Relaxed structures: TaSnSe4

In a sheet of TaSnSe4, every Se atom was replaced by S or Te. Each began in the structure of TaSnSe4, and the atoms and the in-plane lattice relaxed within its symmetry.

A sheet of TaSnSe4, relaxed in PBEsol (VASP):
6
Lattice="6.7169 0 0 0 3.6141 0 0 0 16.1431" pbc="T T F"
Se 2.313 0 6.527
Se 5.404 1.807 6.51
Sn 0 0 8.072
Ta 3.358 1.807 8.072
Se 4.404 0 9.616
Se 1.313 1.807 9.633

A sheet of TaSnS4, relaxed in PBEsol (VASP):
6
Lattice="6.4313 0 0 0 3.4993 0 0 0 15.9862" pbc="T T F"
S 2.211 0 6.563
S 5.192 1.75 6.553
Sn 0 0 7.993
Ta 3.216 1.75 7.993
S 4.221 0 9.423
S 1.239 1.75 9.433

A sheet of TaSnTe4, relaxed in PBEsol (VASP):
6
Lattice="7.3283 0 0 0 3.7148 0 0 0 16.421" pbc="T T F"
Te 2.484 0 6.502
Te 5.815 1.857 6.472
Sn 0 0 8.21
Ta 3.664 1.857 8.21
Te 4.844 0 9.919
Te 1.513 1.857 9.949

A sheet of TaSnS4, held on the lattice of TaSnSe4, relaxed in PBEsol (VASP):
6
Lattice="6.717 0 0 0 3.6139 0 0 0 16.1431" pbc="T T F"
S 2.334 0 6.697
S 5.39 1.807 6.697
Sn 0 0 8.072
Ta 3.358 1.807 8.072
S 4.383 0 9.447
S 1.327 1.807 9.446
